Relaxed structures: TiCoSi

Biaxial strain was applied to TiCoSi in the (11-20) plane. Positive strain is tensile. Indices refer to the conventional cell of the ordered crystal (P-62m). The atoms and the rest of the lattice relaxed, so that the only stress is the imposed one.

TiCoSi (P-62m), -1.2% biaxial strain in the (11-20) plane, relaxed in PBE (VASP):
{"group": "Amm2", "cell": {"a": 3.668, "b": 10.306, "c": 6.082}, "sites": [["Co", "2a", 0, 0, 0.2413], ["Co", "4d", 0, 0.1215, 0.8765], ["Si", "2b", 0.5, 0, 0.999], ["Si", "4d", 0, 0.1667, 0.4998], ["Ti", "2b", 0.5, 0, 0.5703], ["Ti", "4e", 0.5, 0.2164, 0.2183]]}

TiCoSi (P-62m), -2.4% biaxial strain in the (11-20) plane, relaxed in PBE (VASP):
{"group": "Amm2", "cell": {"a": 3.623, "b": 10.181, "c": 6.147}, "sites": [["Co", "2a", 0, 0, 0.24], ["Co", "4d", 0, 0.1217, 0.8743], ["Si", "2b", 0.5, 0, 0.998], ["Si", "4d", 0, 0.1666, 0.4996], ["Ti", "2b", 0.5, 0, 0.5752], ["Ti", "4e", 0.5, 0.2154, 0.2195]]}

TiCoSi (P-62m), -3.6% biaxial strain in the (11-20) plane, relaxed in PBE (VASP):
{"group": "Amm2", "cell": {"a": 3.579, "b": 10.056, "c": 6.218}, "sites": [["Co", "2a", 0, 0, 0.2387], ["Co", "4d", 0, 0.122, 0.8721], ["Si", "2b", 0.5, 0, 0.997], ["Si", "4d", 0, 0.1666, 0.4994], ["Ti", "2b", 0.5, 0, 0.5801], ["Ti", "4e", 0.5, 0.2143, 0.2207]]}

TiCoSi (P-62m), -3.6% biaxial strain in the (11-20) plane, other dimensions held, relaxed in PBE (VASP):
{"group": "Amm2", "cell": {"a": 3.579, "b": 10.056, "c": 6.023}, "sites": [["Co", "2a", 0, 0, 0.2404], ["Co", "4d", 0, 0.1216, 0.8752], ["Si", "2b", 0.5, 0, 0.9983], ["Si", "4d", 0, 0.1666, 0.4999], ["Ti", "2b", 0.5, 0, 0.5735], ["Ti", "4e", 0.5, 0.2155, 0.2188]]}
